Relaxed structures: SiC

Biaxial strain was applied to SiC in the (0001) plane. Positive strain is tensile. The atoms and the rest of the lattice relaxed, so that the only stress is the imposed one.

SiC (P3m1), -0.75% biaxial strain in the (0001) plane, relaxed in HSE06:
{"group": "P3m1", "cell": {"a": 3.051, "c": 90.607}, "sites": [["C", "1a", 0, 0, 0.0209], ["C", "1a", 0, 0, 0.1042], ["C", "1a", 0, 0, 0.1875], ["C", "1a", 0, 0, 0.2709], ["C", "1a", 0, 0, 0.3542], ["C", "1a", 0, 0, 0.4375], ["C", "1a", 0, 0, 0.5208], ["C", "1a", 0, 0, 0.5764], ["C", "1a", 0, 0, 0.6874], ["C", "1a", 0, 0, 0.743], ["C", "1a", 0, 0, 0.8541], ["C", "1a", 0, 0, 0.9097], ["C", "1b", "1/3", "2/3", 0.0486], ["C", "1b", "1/3", "2/3", 0.1597], ["C", "1b", "1/3", "2/3", 0.2153], ["C", "1b", "1/3", "2/3", 0.3264], ["C", "1b", "1/3", "2/3", 0.3819], ["C", "1b", "1/3", "2/3", 0.493], ["C", "1b", "1/3", "2/3", 0.6041], ["C", "1b", "1/3", "2/3", 0.6597], ["C", "1b", "1/3", "2/3", 0.7708], ["C", "1b", "1/3", "2/3", 0.8264], ["C", "1b", "1/3", "2/3", 0.9374], ["C", "1b", "1/3", "2/3", 0.993], ["C", "1c", "2/3", "1/3", 0.0764], ["C", "1c", "2/3", "1/3", 0.1319], ["C", "1c", "2/3", "1/3", 0.243], ["C", "1c", "2/3", "1/3", 0.2986], ["C", "1c", "2/3", "1/3", 0.4097], ["C", "1c", "2/3", "1/3", 0.4653], ["C", "1c", "2/3", "1/3", 0.5486], ["C", "1c", "2/3", "1/3", 0.632], ["C", "1c", "2/3", "1/3", 0.7153], ["C", "1c", "2/3", "1/3", 0.7986], ["C", "1c", "2/3", "1/3", 0.882], ["C", "1c", "2/3", "1/3", 0.9653], ["Si", "1a", 0, 0, 0], ["Si", "1a", 0, 0, 0.0834], ["Si", "1a", 0, 0, 0.1667], ["Si", "1a", 0, 0, 0.25], ["Si", "1a", 0, 0, 0.3334], ["Si", "1a", 0, 0, 0.4167], ["Si", "1a", 0, 0, 0.5], ["Si", "1a", 0, 0, 0.5556], ["Si", "1a", 0, 0, 0.6667], ["Si", "1a", 0, 0, 0.7222], ["Si", "1a", 0, 0, 0.8333], ["Si", "1a", 0, 0, 0.8889], ["Si", "1b", "1/3", "2/3", 0.0278], ["Si", "1b", "1/3", "2/3", 0.1389], ["Si", "1b", "1/3", "2/3", 0.1945], ["Si", "1b", "1/3", "2/3", 0.3056], ["Si", "1b", "1/3", "2/3", 0.3611], ["Si", "1b", "1/3", "2/3", 0.4722], ["Si", "1b", "1/3", "2/3", 0.5833], ["Si", "1b", "1/3", "2/3", 0.6389], ["Si", "1b", "1/3", "2/3", 0.75], ["Si", "1b", "1/3", "2/3", 0.8056], ["Si", "1b", "1/3", "2/3", 0.9167], ["Si", "1b", "1/3", "2/3", 0.9722], ["Si", "1c", "2/3", "1/3", 0.0556], ["Si", "1c", "2/3", "1/3", 0.1111], ["Si", "1c", "2/3", "1/3", 0.2222], ["Si", "1c", "2/3", "1/3", 0.2778], ["Si", "1c", "2/3", "1/3", 0.3889], ["Si", "1c", "2/3", "1/3", 0.4445], ["Si", "1c", "2/3", "1/3", 0.5278], ["Si", "1c", "2/3", "1/3", 0.6111], ["Si", "1c", "2/3", "1/3", 0.6945], ["Si", "1c", "2/3", "1/3", 0.7778], ["Si", "1c", "2/3", "1/3", 0.8611], ["Si", "1c", "2/3", "1/3", 0.9445]]}

SiC (P3m1), -0.75% biaxial strain in the (0001) plane, relaxed in PBEsol:
{"group": "P3m1", "cell": {"a": 3.056, "c": 90.786}, "sites": [["C", "1a", 0, 0, 0.0209], ["C", "1a", 0, 0, 0.1042], ["C", "1a", 0, 0, 0.1875], ["C", "1a", 0, 0, 0.2709], ["C", "1a", 0, 0, 0.3542], ["C", "1a", 0, 0, 0.4375], ["C", "1a", 0, 0, 0.5208], ["C", "1a", 0, 0, 0.5764], ["C", "1a", 0, 0, 0.6874], ["C", "1a", 0, 0, 0.743], ["C", "1a", 0, 0, 0.8541], ["C", "1a", 0, 0, 0.9097], ["C", "1b", "1/3", "2/3", 0.0486], ["C", "1b", "1/3", "2/3", 0.1597], ["C", "1b", "1/3", "2/3", 0.2153], ["C", "1b", "1/3", "2/3", 0.3263], ["C", "1b", "1/3", "2/3", 0.3819], ["C", "1b", "1/3", "2/3", 0.493], ["C", "1b", "1/3", "2/3", 0.6041], ["C", "1b", "1/3", "2/3", 0.6597], ["C", "1b", "1/3", "2/3", 0.7708], ["C", "1b", "1/3", "2/3", 0.8264], ["C", "1b", "1/3", "2/3", 0.9374], ["C", "1b", "1/3", "2/3", 0.993], ["C", "1c", "2/3", "1/3", 0.0763], ["C", "1c", "2/3", "1/3", 0.1319], ["C", "1c", "2/3", "1/3", 0.243], ["C", "1c", "2/3", "1/3", 0.2986], ["C", "1c", "2/3", "1/3", 0.4097], ["C", "1c", "2/3", "1/3", 0.4653], ["C", "1c", "2/3", "1/3", 0.5486], ["C", "1c", "2/3", "1/3", 0.632], ["C", "1c", "2/3", "1/3", 0.7153], ["C", "1c", "2/3", "1/3", 0.7986], ["C", "1c", "2/3", "1/3", 0.882], ["C", "1c", "2/3", "1/3", 0.9653], ["Si", "1a", 0, 0, 0], ["Si", "1a", 0, 0, 0.0834], ["Si", "1a", 0, 0, 0.1667], ["Si", "1a", 0, 0, 0.25], ["Si", "1a", 0, 0, 0.3334], ["Si", "1a", 0, 0, 0.4167], ["Si", "1a", 0, 0, 0.5], ["Si", "1a", 0, 0, 0.5556], ["Si", "1a", 0, 0, 0.6667], ["Si", "1a", 0, 0, 0.7222], ["Si", "1a", 0, 0, 0.8333], ["Si", "1a", 0, 0, 0.8889], ["Si", "1b", "1/3", "2/3", 0.0278], ["Si", "1b", "1/3", "2/3", 0.1389], ["Si", "1b", "1/3", "2/3", 0.1945], ["Si", "1b", "1/3", "2/3", 0.3056], ["Si", "1b", "1/3", "2/3", 0.3612], ["Si", "1b", "1/3", "2/3", 0.4722], ["Si", "1b", "1/3", "2/3", 0.5833], ["Si", "1b", "1/3", "2/3", 0.6389], ["Si", "1b", "1/3", "2/3", 0.75], ["Si", "1b", "1/3", "2/3", 0.8056], ["Si", "1b", "1/3", "2/3", 0.9167], ["Si", "1b", "1/3", "2/3", 0.9722], ["Si", "1c", "2/3", "1/3", 0.0556], ["Si", "1c", "2/3", "1/3", 0.1112], ["Si", "1c", "2/3", "1/3", 0.2222], ["Si", "1c", "2/3", "1/3", 0.2778], ["Si", "1c", "2/3", "1/3", 0.3889], ["Si", "1c", "2/3", "1/3", 0.4445], ["Si", "1c", "2/3", "1/3", 0.5278], ["Si", "1c", "2/3", "1/3", 0.6111], ["Si", "1c", "2/3", "1/3", 0.6945], ["Si", "1c", "2/3", "1/3", 0.7778], ["Si", "1c", "2/3", "1/3", 0.8611], ["Si", "1c", "2/3", "1/3", 0.9445]]}

SiC (P3m1), -0.75% biaxial strain in the (0001) plane, relaxed in r2SCAN:
{"group": "P3m1", "cell": {"a": 3.055, "c": 90.76}, "sites": [["C", "1a", 0, 0, 0.0209], ["C", "1a", 0, 0, 0.1042], ["C", "1a", 0, 0, 0.1875], ["C", "1a", 0, 0, 0.2709], ["C", "1a", 0, 0, 0.3542], ["C", "1a", 0, 0, 0.4375], ["C", "1a", 0, 0, 0.5208], ["C", "1a", 0, 0, 0.5764], ["C", "1a", 0, 0, 0.6874], ["C", "1a", 0, 0, 0.743], ["C", "1a", 0, 0, 0.8541], ["C", "1a", 0, 0, 0.9097], ["C", "1b", "1/3", "2/3", 0.0486], ["C", "1b", "1/3", "2/3", 0.1597], ["C", "1b", "1/3", "2/3", 0.2153], ["C", "1b", "1/3", "2/3", 0.3263], ["C", "1b", "1/3", "2/3", 0.3819], ["C", "1b", "1/3", "2/3", 0.493], ["C", "1b", "1/3", "2/3", 0.6041], ["C", "1b", "1/3", "2/3", 0.6597], ["C", "1b", "1/3", "2/3", 0.7708], ["C", "1b", "1/3", "2/3", 0.8264], ["C", "1b", "1/3", "2/3", 0.9374], ["C", "1b", "1/3", "2/3", 0.993], ["C", "1c", "2/3", "1/3", 0.0764], ["C", "1c", "2/3", "1/3", 0.1319], ["C", "1c", "2/3", "1/3", 0.243], ["C", "1c", "2/3", "1/3", 0.2986], ["C", "1c", "2/3", "1/3", 0.4097], ["C", "1c", "2/3", "1/3", 0.4653], ["C", "1c", "2/3", "1/3", 0.5486], ["C", "1c", "2/3", "1/3", 0.632], ["C", "1c", "2/3", "1/3", 0.7153], ["C", "1c", "2/3", "1/3", 0.7986], ["C", "1c", "2/3", "1/3", 0.882], ["C", "1c", "2/3", "1/3", 0.9653], ["Si", "1a", 0, 0, 0], ["Si", "1a", 0, 0, 0.0834], ["Si", "1a", 0, 0, 0.1667], ["Si", "1a", 0, 0, 0.25], ["Si", "1a", 0, 0, 0.3334], ["Si", "1a", 0, 0, 0.4167], ["Si", "1a", 0, 0, 0.5], ["Si", "1a", 0, 0, 0.5556], ["Si", "1a", 0, 0, 0.6667], ["Si", "1a", 0, 0, 0.7222], ["Si", "1a", 0, 0, 0.8333], ["Si", "1a", 0, 0, 0.8889], ["Si", "1b", "1/3", "2/3", 0.0278], ["Si", "1b", "1/3", "2/3", 0.1389], ["Si", "1b", "1/3", "2/3", 0.1945], ["Si", "1b", "1/3", "2/3", 0.3056], ["Si", "1b", "1/3", "2/3", 0.3612], ["Si", "1b", "1/3", "2/3", 0.4722], ["Si", "1b", "1/3", "2/3", 0.5833], ["Si", "1b", "1/3", "2/3", 0.6389], ["Si", "1b", "1/3", "2/3", 0.75], ["Si", "1b", "1/3", "2/3", 0.8056], ["Si", "1b", "1/3", "2/3", 0.9167], ["Si", "1b", "1/3", "2/3", 0.9722], ["Si", "1c", "2/3", "1/3", 0.0556], ["Si", "1c", "2/3", "1/3", 0.1112], ["Si", "1c", "2/3", "1/3", 0.2222], ["Si", "1c", "2/3", "1/3", 0.2778], ["Si", "1c", "2/3", "1/3", 0.3889], ["Si", "1c", "2/3", "1/3", 0.4445], ["Si", "1c", "2/3", "1/3", 0.5278], ["Si", "1c", "2/3", "1/3", 0.6111], ["Si", "1c", "2/3", "1/3", 0.6944], ["Si", "1c", "2/3", "1/3", 0.7778], ["Si", "1c", "2/3", "1/3", 0.8611], ["Si", "1c", "2/3", "1/3", 0.9444]]}

SiC (P3m1), -0.75% biaxial strain in the (0001) plane, relaxed in r2SCAN+D3(BJ):
{"group": "P3m1", "cell": {"a": 3.046, "c": 90.465}, "sites": [["C", "1a", 0, 0, 0.0209], ["C", "1a", 0, 0, 0.1042], ["C", "1a", 0, 0, 0.1875], ["C", "1a", 0, 0, 0.2709], ["C", "1a", 0, 0, 0.3542], ["C", "1a", 0, 0, 0.4375], ["C", "1a", 0, 0, 0.5208], ["C", "1a", 0, 0, 0.5764], ["C", "1a", 0, 0, 0.6874], ["C", "1a", 0, 0, 0.743], ["C", "1a", 0, 0, 0.8541], ["C", "1a", 0, 0, 0.9097], ["C", "1b", "1/3", "2/3", 0.0486], ["C", "1b", "1/3", "2/3", 0.1597], ["C", "1b", "1/3", "2/3", 0.2153], ["C", "1b", "1/3", "2/3", 0.3263], ["C", "1b", "1/3", "2/3", 0.3819], ["C", "1b", "1/3", "2/3", 0.493], ["C", "1b", "1/3", "2/3", 0.6041], ["C", "1b", "1/3", "2/3", 0.6597], ["C", "1b", "1/3", "2/3", 0.7708], ["C", "1b", "1/3", "2/3", 0.8264], ["C", "1b", "1/3", "2/3", 0.9374], ["C", "1b", "1/3", "2/3", 0.993], ["C", "1c", "2/3", "1/3", 0.0763], ["C", "1c", "2/3", "1/3", 0.1319], ["C", "1c", "2/3", "1/3", 0.243], ["C", "1c", "2/3", "1/3", 0.2986], ["C", "1c", "2/3", "1/3", 0.4097], ["C", "1c", "2/3", "1/3", 0.4653], ["C", "1c", "2/3", "1/3", 0.5486], ["C", "1c", "2/3", "1/3", 0.632], ["C", "1c", "2/3", "1/3", 0.7153], ["C", "1c", "2/3", "1/3", 0.7986], ["C", "1c", "2/3", "1/3", 0.882], ["C", "1c", "2/3", "1/3", 0.9653], ["Si", "1a", 0, 0, 0], ["Si", "1a", 0, 0, 0.0834], ["Si", "1a", 0, 0, 0.1667], ["Si", "1a", 0, 0, 0.25], ["Si", "1a", 0, 0, 0.3334], ["Si", "1a", 0, 0, 0.4167], ["Si", "1a", 0, 0, 0.5], ["Si", "1a", 0, 0, 0.5556], ["Si", "1a", 0, 0, 0.6667], ["Si", "1a", 0, 0, 0.7222], ["Si", "1a", 0, 0, 0.8333], ["Si", "1a", 0, 0, 0.8889], ["Si", "1b", "1/3", "2/3", 0.0278], ["Si", "1b", "1/3", "2/3", 0.1389], ["Si", "1b", "1/3", "2/3", 0.1945], ["Si", "1b", "1/3", "2/3", 0.3056], ["Si", "1b", "1/3", "2/3", 0.3612], ["Si", "1b", "1/3", "2/3", 0.4722], ["Si", "1b", "1/3", "2/3", 0.5833], ["Si", "1b", "1/3", "2/3", 0.6389], ["Si", "1b", "1/3", "2/3", 0.75], ["Si", "1b", "1/3", "2/3", 0.8056], ["Si", "1b", "1/3", "2/3", 0.9167], ["Si", "1b", "1/3", "2/3", 0.9722], ["Si", "1c", "2/3", "1/3", 0.0556], ["Si", "1c", "2/3", "1/3", 0.1112], ["Si", "1c", "2/3", "1/3", 0.2222], ["Si", "1c", "2/3", "1/3", 0.2778], ["Si", "1c", "2/3", "1/3", 0.3889], ["Si", "1c", "2/3", "1/3", 0.4445], ["Si", "1c", "2/3", "1/3", 0.5278], ["Si", "1c", "2/3", "1/3", 0.6111], ["Si", "1c", "2/3", "1/3", 0.6945], ["Si", "1c", "2/3", "1/3", 0.7778], ["Si", "1c", "2/3", "1/3", 0.8611], ["Si", "1c", "2/3", "1/3", 0.9445]]}

SiC (P3m1), -1.5% biaxial strain in the (0001) plane, relaxed in HSE06:
{"group": "P3m1", "cell": {"a": 3.028, "c": 90.748}, "sites": [["C", "1a", 0, 0, 0.0208], ["C", "1a", 0, 0, 0.1042], ["C", "1a", 0, 0, 0.1875], ["C", "1a", 0, 0, 0.2708], ["C", "1a", 0, 0, 0.3542], ["C", "1a", 0, 0, 0.4375], ["C", "1a", 0, 0, 0.5208], ["C", "1a", 0, 0, 0.5763], ["C", "1a", 0, 0, 0.6874], ["C", "1a", 0, 0, 0.743], ["C", "1a", 0, 0, 0.8541], ["C", "1a", 0, 0, 0.9097], ["C", "1b", "1/3", "2/3", 0.0486], ["C", "1b", "1/3", "2/3", 0.1597], ["C", "1b", "1/3", "2/3", 0.2152], ["C", "1b", "1/3", "2/3", 0.3263], ["C", "1b", "1/3", "2/3", 0.3819], ["C", "1b", "1/3", "2/3", 0.493], ["C", "1b", "1/3", "2/3", 0.6041], ["C", "1b", "1/3", "2/3", 0.6597], ["C", "1b", "1/3", "2/3", 0.7707], ["C", "1b", "1/3", "2/3", 0.8263], ["C", "1b", "1/3", "2/3", 0.9374], ["C", "1b", "1/3", "2/3", 0.993], ["C", "1c", "2/3", "1/3", 0.0763], ["C", "1c", "2/3", "1/3", 0.1319], ["C", "1c", "2/3", "1/3", 0.243], ["C", "1c", "2/3", "1/3", 0.2986], ["C", "1c", "2/3", "1/3", 0.4097], ["C", "1c", "2/3", "1/3", 0.4652], ["C", "1c", "2/3", "1/3", 0.5486], ["C", "1c", "2/3", "1/3", 0.6319], ["C", "1c", "2/3", "1/3", 0.7153], ["C", "1c", "2/3", "1/3", 0.7986], ["C", "1c", "2/3", "1/3", 0.8819], ["C", "1c", "2/3", "1/3", 0.9653], ["Si", "1a", 0, 0, 0.0001], ["Si", "1a", 0, 0, 0.0834], ["Si", "1a", 0, 0, 0.1667], ["Si", "1a", 0, 0, 0.2501], ["Si", "1a", 0, 0, 0.3334], ["Si", "1a", 0, 0, 0.4167], ["Si", "1a", 0, 0, 0.5], ["Si", "1a", 0, 0, 0.5556], ["Si", "1a", 0, 0, 0.6667], ["Si", "1a", 0, 0, 0.7223], ["Si", "1a", 0, 0, 0.8334], ["Si", "1a", 0, 0, 0.8889], ["Si", "1b", "1/3", "2/3", 0.0278], ["Si", "1b", "1/3", "2/3", 0.1389], ["Si", "1b", "1/3", "2/3", 0.1945], ["Si", "1b", "1/3", "2/3", 0.3056], ["Si", "1b", "1/3", "2/3", 0.3612], ["Si", "1b", "1/3", "2/3", 0.4723], ["Si", "1b", "1/3", "2/3", 0.5834], ["Si", "1b", "1/3", "2/3", 0.6389], ["Si", "1b", "1/3", "2/3", 0.75], ["Si", "1b", "1/3", "2/3", 0.8056], ["Si", "1b", "1/3", "2/3", 0.9167], ["Si", "1b", "1/3", "2/3", 0.9723], ["Si", "1c", "2/3", "1/3", 0.0556], ["Si", "1c", "2/3", "1/3", 0.1112], ["Si", "1c", "2/3", "1/3", 0.2223], ["Si", "1c", "2/3", "1/3", 0.2778], ["Si", "1c", "2/3", "1/3", 0.3889], ["Si", "1c", "2/3", "1/3", 0.4445], ["Si", "1c", "2/3", "1/3", 0.5278], ["Si", "1c", "2/3", "1/3", 0.6111], ["Si", "1c", "2/3", "1/3", 0.6945], ["Si", "1c", "2/3", "1/3", 0.7778], ["Si", "1c", "2/3", "1/3", 0.8611], ["Si", "1c", "2/3", "1/3", 0.9445]]}

SiC (P3m1), -1.5% biaxial strain in the (0001) plane, relaxed in PBEsol:
{"group": "P3m1", "cell": {"a": 3.033, "c": 90.94}, "sites": [["C", "1a", 0, 0, 0.0208], ["C", "1a", 0, 0, 0.1042], ["C", "1a", 0, 0, 0.1875], ["C", "1a", 0, 0, 0.2708], ["C", "1a", 0, 0, 0.3542], ["C", "1a", 0, 0, 0.4375], ["C", "1a", 0, 0, 0.5207], ["C", "1a", 0, 0, 0.5763], ["C", "1a", 0, 0, 0.6874], ["C", "1a", 0, 0, 0.743], ["C", "1a", 0, 0, 0.8541], ["C", "1a", 0, 0, 0.9097], ["C", "1b", "1/3", "2/3", 0.0486], ["C", "1b", "1/3", "2/3", 0.1597], ["C", "1b", "1/3", "2/3", 0.2152], ["C", "1b", "1/3", "2/3", 0.3263], ["C", "1b", "1/3", "2/3", 0.3819], ["C", "1b", "1/3", "2/3", 0.493], ["C", "1b", "1/3", "2/3", 0.6041], ["C", "1b", "1/3", "2/3", 0.6597], ["C", "1b", "1/3", "2/3", 0.7707], ["C", "1b", "1/3", "2/3", 0.8263], ["C", "1b", "1/3", "2/3", 0.9374], ["C", "1b", "1/3", "2/3", 0.993], ["C", "1c", "2/3", "1/3", 0.0763], ["C", "1c", "2/3", "1/3", 0.1319], ["C", "1c", "2/3", "1/3", 0.243], ["C", "1c", "2/3", "1/3", 0.2986], ["C", "1c", "2/3", "1/3", 0.4097], ["C", "1c", "2/3", "1/3", 0.4652], ["C", "1c", "2/3", "1/3", 0.5486], ["C", "1c", "2/3", "1/3", 0.6319], ["C", "1c", "2/3", "1/3", 0.7153], ["C", "1c", "2/3", "1/3", 0.7986], ["C", "1c", "2/3", "1/3", 0.8819], ["C", "1c", "2/3", "1/3", 0.9653], ["Si", "1a", 0, 0, 0.0001], ["Si", "1a", 0, 0, 0.0834], ["Si", "1a", 0, 0, 0.1667], ["Si", "1a", 0, 0, 0.2501], ["Si", "1a", 0, 0, 0.3334], ["Si", "1a", 0, 0, 0.4167], ["Si", "1a", 0, 0, 0.5], ["Si", "1a", 0, 0, 0.5556], ["Si", "1a", 0, 0, 0.6667], ["Si", "1a", 0, 0, 0.7223], ["Si", "1a", 0, 0, 0.8334], ["Si", "1a", 0, 0, 0.8889], ["Si", "1b", "1/3", "2/3", 0.0279], ["Si", "1b", "1/3", "2/3", 0.1389], ["Si", "1b", "1/3", "2/3", 0.1945], ["Si", "1b", "1/3", "2/3", 0.3056], ["Si", "1b", "1/3", "2/3", 0.3612], ["Si", "1b", "1/3", "2/3", 0.4723], ["Si", "1b", "1/3", "2/3", 0.5834], ["Si", "1b", "1/3", "2/3", 0.6389], ["Si", "1b", "1/3", "2/3", 0.75], ["Si", "1b", "1/3", "2/3", 0.8056], ["Si", "1b", "1/3", "2/3", 0.9167], ["Si", "1b", "1/3", "2/3", 0.9723], ["Si", "1c", "2/3", "1/3", 0.0556], ["Si", "1c", "2/3", "1/3", 0.1112], ["Si", "1c", "2/3", "1/3", 0.2223], ["Si", "1c", "2/3", "1/3", 0.2779], ["Si", "1c", "2/3", "1/3", 0.3889], ["Si", "1c", "2/3", "1/3", 0.4445], ["Si", "1c", "2/3", "1/3", 0.5278], ["Si", "1c", "2/3", "1/3", 0.6111], ["Si", "1c", "2/3", "1/3", 0.6945], ["Si", "1c", "2/3", "1/3", 0.7778], ["Si", "1c", "2/3", "1/3", 0.8611], ["Si", "1c", "2/3", "1/3", 0.9445]]}

SiC (P3m1), -1.5% biaxial strain in the (0001) plane, relaxed in r2SCAN+D3(BJ):
{"group": "P3m1", "cell": {"a": 3.023, "c": 90.594}, "sites": [["C", "1a", 0, 0, 0.0208], ["C", "1a", 0, 0, 0.1042], ["C", "1a", 0, 0, 0.1875], ["C", "1a", 0, 0, 0.2708], ["C", "1a", 0, 0, 0.3542], ["C", "1a", 0, 0, 0.4375], ["C", "1a", 0, 0, 0.5207], ["C", "1a", 0, 0, 0.5763], ["C", "1a", 0, 0, 0.6874], ["C", "1a", 0, 0, 0.743], ["C", "1a", 0, 0, 0.8541], ["C", "1a", 0, 0, 0.9097], ["C", "1b", "1/3", "2/3", 0.0486], ["C", "1b", "1/3", "2/3", 0.1597], ["C", "1b", "1/3", "2/3", 0.2152], ["C", "1b", "1/3", "2/3", 0.3263], ["C", "1b", "1/3", "2/3", 0.3819], ["C", "1b", "1/3", "2/3", 0.493], ["C", "1b", "1/3", "2/3", 0.6041], ["C", "1b", "1/3", "2/3", 0.6597], ["C", "1b", "1/3", "2/3", 0.7707], ["C", "1b", "1/3", "2/3", 0.8263], ["C", "1b", "1/3", "2/3", 0.9374], ["C", "1b", "1/3", "2/3", 0.993], ["C", "1c", "2/3", "1/3", 0.0763], ["C", "1c", "2/3", "1/3", 0.1319], ["C", "1c", "2/3", "1/3", 0.243], ["C", "1c", "2/3", "1/3", 0.2986], ["C", "1c", "2/3", "1/3", 0.4097], ["C", "1c", "2/3", "1/3", 0.4652], ["C", "1c", "2/3", "1/3", 0.5486], ["C", "1c", "2/3", "1/3", 0.6319], ["C", "1c", "2/3", "1/3", 0.7153], ["C", "1c", "2/3", "1/3", 0.7986], ["C", "1c", "2/3", "1/3", 0.8819], ["C", "1c", "2/3", "1/3", 0.9653], ["Si", "1a", 0, 0, 0.0001], ["Si", "1a", 0, 0, 0.0834], ["Si", "1a", 0, 0, 0.1667], ["Si", "1a", 0, 0, 0.2501], ["Si", "1a", 0, 0, 0.3334], ["Si", "1a", 0, 0, 0.4167], ["Si", "1a", 0, 0, 0.5], ["Si", "1a", 0, 0, 0.5556], ["Si", "1a", 0, 0, 0.6667], ["Si", "1a", 0, 0, 0.7223], ["Si", "1a", 0, 0, 0.8333], ["Si", "1a", 0, 0, 0.8889], ["Si", "1b", "1/3", "2/3", 0.0278], ["Si", "1b", "1/3", "2/3", 0.1389], ["Si", "1b", "1/3", "2/3", 0.1945], ["Si", "1b", "1/3", "2/3", 0.3056], ["Si", "1b", "1/3", "2/3", 0.3612], ["Si", "1b", "1/3", "2/3", 0.4723], ["Si", "1b", "1/3", "2/3", 0.5834], ["Si", "1b", "1/3", "2/3", 0.6389], ["Si", "1b", "1/3", "2/3", 0.75], ["Si", "1b", "1/3", "2/3", 0.8056], ["Si", "1b", "1/3", "2/3", 0.9167], ["Si", "1b", "1/3", "2/3", 0.9723], ["Si", "1c", "2/3", "1/3", 0.0556], ["Si", "1c", "2/3", "1/3", 0.1112], ["Si", "1c", "2/3", "1/3", 0.2223], ["Si", "1c", "2/3", "1/3", 0.2778], ["Si", "1c", "2/3", "1/3", 0.3889], ["Si", "1c", "2/3", "1/3", 0.4445], ["Si", "1c", "2/3", "1/3", 0.5278], ["Si", "1c", "2/3", "1/3", 0.6111], ["Si", "1c", "2/3", "1/3", 0.6945], ["Si", "1c", "2/3", "1/3", 0.7778], ["Si", "1c", "2/3", "1/3", 0.8611], ["Si", "1c", "2/3", "1/3", 0.9445]]}

SiC (P3m1), -2.25% biaxial strain in the (0001) plane, relaxed in PBEsol:
{"group": "P3m1", "cell": {"a": 3.01, "c": 91.099}, "sites": [["C", "1a", 0, 0, 0.0208], ["C", "1a", 0, 0, 0.1041], ["C", "1a", 0, 0, 0.1875], ["C", "1a", 0, 0, 0.2708], ["C", "1a", 0, 0, 0.3541], ["C", "1a", 0, 0, 0.4375], ["C", "1a", 0, 0, 0.5207], ["C", "1a", 0, 0, 0.5763], ["C", "1a", 0, 0, 0.6874], ["C", "1a", 0, 0, 0.743], ["C", "1a", 0, 0, 0.854], ["C", "1a", 0, 0, 0.9096], ["C", "1b", "1/3", "2/3", 0.0485], ["C", "1b", "1/3", "2/3", 0.1596], ["C", "1b", "1/3", "2/3", 0.2152], ["C", "1b", "1/3", "2/3", 0.3263], ["C", "1b", "1/3", "2/3", 0.3819], ["C", "1b", "1/3", "2/3", 0.493], ["C", "1b", "1/3", "2/3", 0.604], ["C", "1b", "1/3", "2/3", 0.6596], ["C", "1b", "1/3", "2/3", 0.7707], ["C", "1b", "1/3", "2/3", 0.8263], ["C", "1b", "1/3", "2/3", 0.9374], ["C", "1b", "1/3", "2/3", 0.9929], ["C", "1c", "2/3", "1/3", 0.0763], ["C", "1c", "2/3", "1/3", 0.1319], ["C", "1c", "2/3", "1/3", 0.243], ["C", "1c", "2/3", "1/3", 0.2985], ["C", "1c", "2/3", "1/3", 0.4096], ["C", "1c", "2/3", "1/3", 0.4652], ["C", "1c", "2/3", "1/3", 0.5486], ["C", "1c", "2/3", "1/3", 0.6319], ["C", "1c", "2/3", "1/3", 0.7152], ["C", "1c", "2/3", "1/3", 0.7986], ["C", "1c", "2/3", "1/3", 0.8819], ["C", "1c", "2/3", "1/3", 0.9652], ["Si", "1a", 0, 0, 0.0001], ["Si", "1a", 0, 0, 0.0834], ["Si", "1a", 0, 0, 0.1668], ["Si", "1a", 0, 0, 0.2501], ["Si", "1a", 0, 0, 0.3334], ["Si", "1a", 0, 0, 0.4168], ["Si", "1a", 0, 0, 0.5001], ["Si", "1a", 0, 0, 0.5556], ["Si", "1a", 0, 0, 0.6667], ["Si", "1a", 0, 0, 0.7223], ["Si", "1a", 0, 0, 0.8334], ["Si", "1a", 0, 0, 0.889], ["Si", "1b", "1/3", "2/3", 0.0279], ["Si", "1b", "1/3", "2/3", 0.139], ["Si", "1b", "1/3", "2/3", 0.1946], ["Si", "1b", "1/3", "2/3", 0.3056], ["Si", "1b", "1/3", "2/3", 0.3612], ["Si", "1b", "1/3", "2/3", 0.4723], ["Si", "1b", "1/3", "2/3", 0.5834], ["Si", "1b", "1/3", "2/3", 0.639], ["Si", "1b", "1/3", "2/3", 0.7501], ["Si", "1b", "1/3", "2/3", 0.8056], ["Si", "1b", "1/3", "2/3", 0.9167], ["Si", "1b", "1/3", "2/3", 0.9723], ["Si", "1c", "2/3", "1/3", 0.0556], ["Si", "1c", "2/3", "1/3", 0.1112], ["Si", "1c", "2/3", "1/3", 0.2223], ["Si", "1c", "2/3", "1/3", 0.2779], ["Si", "1c", "2/3", "1/3", 0.389], ["Si", "1c", "2/3", "1/3", 0.4445], ["Si", "1c", "2/3", "1/3", 0.5279], ["Si", "1c", "2/3", "1/3", 0.6112], ["Si", "1c", "2/3", "1/3", 0.6945], ["Si", "1c", "2/3", "1/3", 0.7779], ["Si", "1c", "2/3", "1/3", 0.8612], ["Si", "1c", "2/3", "1/3", 0.9445]]}
